Relaxed structures: Pd4Ni4Ge5Si3

In Pd4Ni4Ge5Si3, one Ni atom in 8 (next to 5 Ge, 3 Ni, 1 Pd and 1 Si) was replaced by Al or Cu. All runs used one cell of 32 atoms, in which the atoms and the lattice relaxed.

Pd4Ni4Ge5Si3 (Pm), relaxed in r2SCAN:
{"group": "Pm", "cell": {"a": 8.132, "b": 3.461, "c": 8.139, "beta": 94.93}, "sites": [["Ge", "1a", 0.1207, 0, 0.1888], ["Ge", "1a", 0.2093, 0, 0.6275], ["Ge", "1a", 0.6091, 0, 0.7021], ["Ge", "1a", 0.6924, 0, 0.1202], ["Ge", "1b", 0.3993, 0.5, 0.3167], ["Ni", "1a", 0.0951, 0, 0.8952], ["Ni", "1a", 0.6018, 0, 0.4072], ["Ni", "1b", 0.4105, 0.5, 0.6063], ["Ni", "1b", 0.5935, 0.5, 0.9009], ["Pd", "1a", 0.3978, 0, 0.0798], ["Pd", "1a", 0.9001, 0, 0.5986], ["Pd", "1b", 0.0933, 0.5, 0.4072], ["Pd", "1b", 0.9058, 0.5, 0.0904], ["Si", "1b", 0.3001, 0.5, 0.8717], ["Si", "1b", 0.7914, 0.5, 0.3833], ["Si", "1b", 0.8796, 0.5, 0.8039]]}

Pd4Ni4Ge5Si3 (Pm), relaxed in PBEsol:
{"group": "Pm", "cell": {"a": 8.078, "b": 3.449, "c": 8.091, "beta": 94.51}, "sites": [["Ge", "1a", 0.1206, 0, 0.1898], ["Ge", "1a", 0.2105, 0, 0.6252], ["Ge", "1a", 0.6089, 0, 0.7044], ["Ge", "1a", 0.6932, 0, 0.1204], ["Ge", "1b", 0.399, 0.5, 0.3139], ["Ni", "1a", 0.0932, 0, 0.8949], ["Ni", "1a", 0.5992, 0, 0.4088], ["Ni", "1b", 0.413, 0.5, 0.6046], ["Ni", "1b", 0.5938, 0.5, 0.9038], ["Pd", "1a", 0.3977, 0, 0.0774], ["Pd", "1a", 0.9, 0, 0.5968], ["Pd", "1b", 0.0935, 0.5, 0.4086], ["Pd", "1b", 0.9073, 0.5, 0.0913], ["Si", "1b", 0.2989, 0.5, 0.8717], ["Si", "1b", 0.7902, 0.5, 0.385], ["Si", "1b", 0.8811, 0.5, 0.8035]]}

Pd4Ni4Ge5Si3 (Pm), relaxed in HSE06:
{"group": "Pm", "cell": {"a": 8.155, "b": 3.403, "c": 8.171, "beta": 94.32}, "sites": [["Ge", "1a", 0.1214, 0, 0.1872], ["Ge", "1a", 0.2083, 0, 0.6254], ["Ge", "1a", 0.6093, 0, 0.7028], ["Ge", "1a", 0.691, 0, 0.1216], ["Ge", "1b", 0.3977, 0.5, 0.3157], ["Ni", "1a", 0.0955, 0, 0.8949], ["Ni", "1a", 0.6011, 0, 0.4088], ["Ni", "1b", 0.4114, 0.5, 0.6041], ["Ni", "1b", 0.5942, 0.5, 0.9032], ["Pd", "1a", 0.398, 0, 0.0788], ["Pd", "1a", 0.9003, 0, 0.5991], ["Pd", "1b", 0.0925, 0.5, 0.4064], ["Pd", "1b", 0.9067, 0.5, 0.0905], ["Si", "1b", 0.3014, 0.5, 0.871], ["Si", "1b", 0.792, 0.5, 0.3849], ["Si", "1b", 0.8792, 0.5, 0.8058]]}

Al substituting for Ni (next to 5 Ge, 3 Ni, 1 Pd and 1 Si) in Pd4Ni4Ge5Si3 (Pm), 1 in 8, relaxed in r2SCAN:
32
Lattice="0 -7.064 0 8.1344 0 -0.1401 -0.785 3.532 8.1315" pbc="T T T"
Pd 7.337 -1.766 0.615
Pd 7.328 -5.298 0.67
Pd 3.203 -3.532 0.775
Pd 3.203 0 0.775
Si 1.518 -5.298 0.943
Si 1.521 -1.766 0.91
Si 4.902 -5.298 1.612
Si 4.923 -1.766 1.55
Ge 6.993 -3.515 2.357
Ge 6.993 -0.017 2.357
Ni 4.616 -3.504 3.08
Ge 2.164 -3.41 3.081
Ge 2.164 -0.122 3.081
Ni 4.616 -0.028 3.08
Ni 0.628 -5.298 3.327
Ni 0.474 -1.766 3.305
Ge 5.006 -1.766 4.747
Ge 5.192 1.766 4.672
Pd 6.988 -3.489 4.775
Ni 2.641 -1.766 4.805
Pd 6.988 -0.043 4.775
Al 2.703 1.766 4.757
Si 0.435 -1.766 5.728
Si 0.332 1.766 5.79
Ge 2.306 -3.458 6.452
Ge 2.306 -0.074 6.452
Ge 5.866 -3.52 7.038
Ge 5.866 -0.012 7.038
Pd 4.114 1.766 7.217
Pd 4.095 -1.766 7.304
Ni 0.085 -3.527 7.397
Ni 0.085 -0.005 7.397

Al substituting for Ni (next to 5 Ge, 3 Ni, 1 Pd and 1 Si) in Pd4Ni4Ge5Si3 (Pm), 1 in 8, relaxed in PBEsol:
32
Lattice="0 -7.0369 0 8.0766 0 -0.0735 -0.7138 3.5184 8.0719" pbc="T T T"
Pd 7.271 -5.278 0.715
Pd 7.273 -1.759 0.666
Pd 3.204 -3.512 0.788
Pd 3.204 -0.006 0.788
Si 1.52 -5.278 0.926
Si 1.513 -1.759 0.889
Si 4.871 -1.759 1.617
Si 4.848 -5.278 1.653
Ge 6.93 -3.507 2.393
Ge 6.93 -0.011 2.393
Ni 4.545 -3.512 3.149
Ge 2.116 -3.39 3.057
Ge 2.116 -0.129 3.057
Ni 4.545 -0.006 3.149
Ni 0.609 -5.278 3.32
Ni 0.456 -1.759 3.293
Al 2.784 1.759 4.653
Ge 5.263 1.759 4.749
Pd 7.02 -3.47 4.798
Ni 2.705 -1.759 4.758
Ge 5.056 -1.759 4.771
Pd 7.02 -0.049 4.798
Si 0.503 -1.759 5.711
Si 0.408 1.759 5.756
Ge 2.383 -3.463 6.403
Ge 2.383 -0.055 6.403
Ge 5.882 -3.504 7.048
Ge 5.882 -0.014 7.048
Pd 4.135 1.759 7.216
Pd 4.116 -1.759 7.288
Ni 0.156 -3.513 7.361
Ni 0.156 -0.005 7.361

Al substituting for Ni (next to 5 Ge, 3 Ni, 1 Pd and 1 Si) in Pd4Ni4Ge5Si3 (Pm), 1 in 8, relaxed in HSE06:
32
Lattice="0 -6.9996 0 8.1309 0 -0.0764 -0.7209 3.4998 8.1313" pbc="T T T"
Pd 7.33 -5.25 0.715
Pd 7.337 -1.75 0.671
Pd 3.208 -3.5 0.793
Pd 3.208 0 0.793
Si 1.518 -5.25 0.947
Si 1.52 -1.75 0.914
Si 4.897 -5.25 1.641
Si 4.918 -1.75 1.604
Ge 6.99 -3.49 2.417
Ge 6.99 -0.01 2.417
Ni 4.612 -3.49 3.136
Ge 2.164 -3.372 3.088
Ge 2.164 -0.128 3.088
Ni 4.612 -0.009 3.136
Ni 0.632 -5.25 3.348
Ni 0.479 -1.75 3.306
Al 2.771 1.75 4.744
Pd 7.046 -3.45 4.831
Ni 2.703 -1.75 4.81
Ge 5.063 -1.75 4.791
Pd 7.046 -0.05 4.831
Ge 5.267 1.75 4.758
Si 0.492 -1.75 5.74
Si 0.385 1.75 5.811
Ge 2.371 -3.425 6.47
Ge 2.371 -0.075 6.47
Ge 5.927 -3.49 7.092
Ge 5.927 -0.01 7.092
Pd 4.155 -1.75 7.338
Pd 4.169 1.75 7.269
Ni 0.144 -3.501 7.409
Ni 0.144 0.001 7.409

Cu substituting for Ni (next to 5 Ge, 3 Ni, 1 Pd and 1 Si) in Pd4Ni4Ge5Si3 (Pm), 1 in 8, relaxed in r2SCAN:
32
Lattice="0 -6.9581 0 8.1474 0 -0.0782 -0.7243 3.4791 8.1248" pbc="T T T"
Pd 7.348 -5.219 0.701
Pd 7.352 -1.74 0.679
Pd 3.204 -3.481 0.793
Pd 3.204 0.002 0.793
Si 1.518 -5.219 0.962
Si 1.519 -1.74 0.96
Si 4.899 -5.219 1.645
Si 4.912 -1.74 1.616
Ge 6.98 -3.474 2.419
Ge 6.98 -0.005 2.419
Ge 2.165 -3.438 3.138
Ge 2.165 -0.041 3.138
Ni 4.592 -3.464 3.151
Ni 4.592 -0.015 3.151
Ni 0.553 -5.219 3.303
Ni 0.51 -1.74 3.301
Pd 7.049 -3.462 4.818
Ni 2.732 -1.74 4.795
Ge 5.094 -1.74 4.812
Pd 7.049 -0.017 4.818
Cu 2.755 1.74 4.775
Ge 5.163 1.74 4.787
Si 0.51 -1.74 5.697
Si 0.471 1.74 5.708
Ge 2.42 -3.45 6.439
Ge 2.42 -0.029 6.439
Ge 5.958 -3.477 7.072
Ge 5.958 -0.002 7.072
Pd 4.172 -1.74 7.329
Pd 4.171 1.74 7.292
Ni 0.177 -3.485 7.363
Ni 0.177 0.006 7.363

Cu substituting for Ni (next to 5 Ge, 3 Ni, 1 Pd and 1 Si) in Pd4Ni4Ge5Si3 (Pm), 1 in 8, relaxed in PBEsol:
32
Lattice="0 -6.9389 0 8.0905 0 -0.0232 -0.6649 3.4694 8.064" pbc="T T T"
Pd 7.293 -5.204 0.735
Pd 7.292 -1.735 0.718
Pd 3.204 -3.468 0.805
Pd 3.204 -0.002 0.805
Si 1.519 -5.204 0.946
Si 1.514 -1.735 0.944
Si 4.85 -5.204 1.681
Si 4.86 -1.735 1.663
Ge 6.93 -3.467 2.445
Ge 6.93 -0.002 2.445
Ge 2.132 -3.428 3.121
Ge 2.132 -0.041 3.121
Ni 4.537 -3.462 3.201
Ni 4.537 -0.007 3.201
Ni 0.539 -5.204 3.287
Ni 0.498 -1.735 3.281
Ni 2.783 -1.735 4.744
Cu 2.814 1.735 4.708
Pd 7.061 -3.448 4.833
Ge 5.129 -1.735 4.824
Pd 7.061 -0.021 4.833
Ge 5.204 1.735 4.813
Si 0.558 -1.735 5.671
Si 0.519 1.735 5.677
Ge 2.48 -3.447 6.389
Ge 2.48 -0.023 6.389
Ge 5.96 -3.467 7.072
Ge 5.96 -0.002 7.072
Ni 0.234 -3.476 7.325
Pd 4.182 -1.735 7.307
Ni 0.234 0.006 7.325
Pd 4.179 1.735 7.274

Cu substituting for Ni (next to 5 Ge, 3 Ni, 1 Pd and 1 Si) in Pd4Ni4Ge5Si3 (Pm), 1 in 8, relaxed in HSE06:
32
Lattice="0 -6.8316 0 8.1893 0 -0.0173 -0.667 3.4158 8.1602" pbc="T T T"
Pd 7.387 -1.708 0.735
Pd 7.389 -5.124 0.754
Pd 3.221 -3.414 0.816
Pd 3.221 -0.002 0.816
Si 1.514 -5.124 0.977
Si 1.508 -1.708 0.976
Si 4.918 -5.124 1.682
Si 4.933 -1.708 1.665
Ge 7.003 -3.415 2.5
Ge 7.003 -0.001 2.5
Ge 2.178 -3.367 3.152
Ni 4.609 -3.411 3.215
Ge 2.178 -0.048 3.152
Ni 4.609 -0.005 3.215
Ni 0.559 -5.124 3.321
Ni 0.511 -1.708 3.313
Ni 2.81 -1.708 4.825
Cu 2.858 1.708 4.781
Pd 7.144 -3.389 4.896
Ge 5.17 -1.708 4.891
Pd 7.144 -0.027 4.896
Ge 5.267 1.708 4.884
Si 0.574 -1.708 5.722
Si 0.533 1.708 5.733
Ge 2.5 -3.386 6.498
Ge 2.5 -0.03 6.498
Ge 6.062 -3.414 7.149
Ge 6.062 -0.002 7.149
Ni 0.239 -3.426 7.401
Pd 4.259 -1.708 7.407
Ni 0.239 0.01 7.401
Pd 4.257 1.708 7.369
